SrLa2O4 (C2/m)

SrLa2O4 was built from SrBi2O4 (C2/m) by replacing Bi by La.

How was it computed?
Structure relaxed by r2SCAN+D3(BJ) in our DFT code. Also run on that structure: the hybrid HSE06+D3(BJ) (VASP). Relaxed separately: rVV10 (our DFT code).

Computing times, on virtual CPUs of a shared AMD EPYC server
Method | k-points | One run
r2SCAN+D3(BJ) (our DFT code) | 5×4×5 | 2.3 min on 1 CPU
rVV10 (our DFT code) | 5×4×5 | 67 s on 1 CPU
r2SCAN (VASP) | 5×4×5 | not given
mTASK (VASP) | 5×4×5 | not given
HISS+SOC (our DFT code) | 3×2×3 | 6 min on 4 CPUs
HSE06+D3(BJ) (VASP) | 3×2×3 | not given
One run is the wall time to compute the 14-atom cell from scratch, at fixed geometry with those k-points, plus any analysis of its bands, orbitals and charges, which differs between methods.

An atom moved by 1.2 Å as the cell relaxed, so its bonds may not be those that it was built with.

Where are the atoms?
The crystal is monoclinic (C2/m). Its primitive cell in fractional coordinates:
a, b, c = 4.058, 5.743, 10.838 Å; α, β, γ = 91.83°, 100.79°, 90°
O 0.1052 0.1278 0.2104
O 0.8948 0.8722 0.7896
O 0.2179 0.8277 0.4358
O 0.7821 0.1723 0.5642
O 0.3444 0.5159 0.6888
O 0.6556 0.4841 0.3112
O 0.4535 0.222 0.907
O 0.5465 0.778 0.093
Sr 0.2241 0.2543 0.4481
Sr 0.7759 0.7457 0.5519
La 0.1208 0.7108 0.2415
La 0.8792 0.2892 0.7585
La 0.4357 0.78 0.8714
La 0.5643 0.22 0.1286

What is known of its stability?
At 0 K, r2SCAN+D3(BJ) finds no imaginary vibration at the zone centre.

What does the calculation predict?
Band gap (eV): r2SCAN+D3(BJ) gives 2.69, HSE06+D3(BJ) gives 3.63, rVV10 gives 1.87
Formation energy (eV/atom): r2SCAN+D3(BJ) gives −3.385, rVV10 gives −3.289
Volume per atom (Å³): r2SCAN+D3(BJ) gives 17.71, rVV10 gives 18.59
Bulk modulus (GPa): rVV10 gives 51

In r2SCAN+D3(BJ) the gap is indirect; the valence edge is mainly O p. mTASK in the program VASP disagrees on the band gap, giving 4.56 eV.